Relaxed structures: KBiHf2O6

In KBiHf2O6, every O atom was replaced by S or Se. Each began in the structure of KBiHf2O6, and the atoms and the lattice relaxed within its symmetry.

KBiHf2O6 (P4/mmm), unstable to distortion according to a learned potential, relaxed in PBE (VASP):
{"group": "P4/mmm", "cell": {"a": 4.122, "c": 8.248}, "sites": [["Bi", "1c", 0.5, 0.5, 0], ["Hf", "2g", 0, 0, 0.2508], ["K", "1d", 0.5, 0.5, 0.5], ["O", "1a", 0, 0, 0], ["O", "1b", 0, 0, 0.5], ["O", "4i", 0, 0.5, 0.2205]]}

KBiHf2S6 (P4/mmm), unstable to distortion according to a learned potential, relaxed in PBE (VASP):
{"group": "P4/mmm", "cell": {"a": 5.008, "c": 9.771}, "sites": [["Bi", "1c", 0.5, 0.5, 0], ["Hf", "2g", 0, 0, 0.2462], ["K", "1d", 0.5, 0.5, 0.5], ["S", "1a", 0, 0, 0], ["S", "1b", 0, 0, 0.5], ["S", "4i", 0, 0.5, 0.2091]]}
